GdCo8P5 (Pmmn)

The starting structure is that of PrCo8P5 (Pmmn), with Pr replaced by Gd.

VASP relaxed the atoms and the lattice in PBE+U, with PBE PAW potentials (P, Co, Gd), a 520 eV cutoff, Gaussian smearing of 0.1 eV, U = 6 eV on Gd f and 8×3×3 k-points along the computed cell's own vectors. The spins are collinear and spin–orbit coupling is left out, so no moment has an orbital part. An atom's moment is the part within a sphere round it, so the atoms' moments needn't add up to the cell's. In a test, a search of spin orders like the one below ended with antiparallel spins for three in four known antiferromagnets, and with parallel ones for seven in eight ferromagnets.

Computing times, on virtual CPUs of a shared Intel Xeon server
Method | k-points | Work | Runs | Total CPU time
PBE+U (VASP) | 8×3×3 | 1 cell of 28 atoms, relaxed | 4 | 34 h
A total includes any relaxation, mostly from another method's geometry, and further runs for band edges, spin states, other properties or references, whose cells and meshes can differ.

The PBE+U formation energy is against the pure elements, each relaxed by the same method, and has no fitted corrections. In a test on known compounds, such values lay typically 0.05 eV per atom from measured enthalpies, and over 0.18 in one case of ten. It doesn't show whether the crystal is stable against other compounds.

The crystal is orthorhombic (Pmmn). Its 28-atom cell in fractional coordinates:
a, b, c = 3.528, 10.42, 9.203 Å; α, β, γ = 90°, 90°, 90°
P 0.5 0.881 0.0648
P 0.5 0.119 0.0648
P 0 0.619 0.9352
P 0 0.381 0.9352
P 0.5 0.8083 0.6619
P 0.5 0.1917 0.6619
P 0 0.6917 0.3381
P 0 0.3083 0.3381
P 0.5 0.5 0.6159
P 0 0 0.3841
Co 0.5 0.6669 0.4784
Co 0.5 0.3331 0.4784
Co 0 0.8331 0.5216
Co 0 0.1669 0.5216
Co 0.5 0.747 0.8884
Co 0.5 0.253 0.8884
Co 0 0.753 0.1116
Co 0 0.247 0.1116
Co 0.5 0.8607 0.3027
Co 0.5 0.1393 0.3027
Co 0 0.6393 0.6973
Co 0 0.3607 0.6973
Co 0.5 0.5 0.8531
Co 0 0 0.1469
Co 0 0.5 0.4507
Co 0.5 0 0.5493
Gd 0.5 0.5 0.1796
Gd 0 0 0.8204

Spin moments in μB, in the same order of atoms:
PBE+U: −0.01 −0.01 −0.01 −0.01 −0.01 −0.01 −0.01 −0.01 0.00 0.00 −0.02 −0.02 −0.02 −0.02 0.11 0.11 0.11 0.11 0.10 0.10 0.10 0.10 0.13 0.13 0.02 0.02 6.91 6.91

Net spin moment of the 28-atom cell: PBE+U gives 15.41 μB
Formation energy: PBE+U gives −0.722 eV/atom
Volume: PBE+U gives 12.08 Å³ per atom

In PBE+U the state given has parallel spins, and no gap or one of under 0.1 eV. Its spins started with sizes of 2.5 μB on Co and 7 μB on Gd. The crystal was first relaxed from a start with the spin of Gd opposed to those of the 3d metals, and two other patterns of signs were then tried at that geometry. The first state is the one given. The nearest other had antiparallel spins that cancel, and lay 6 meV per atom of Gd above it. So small a difference leaves the true order open. The relaxation kept the symmetry of the atoms and their starting spins. Any distortions of under 0.02 Å were then averaged out.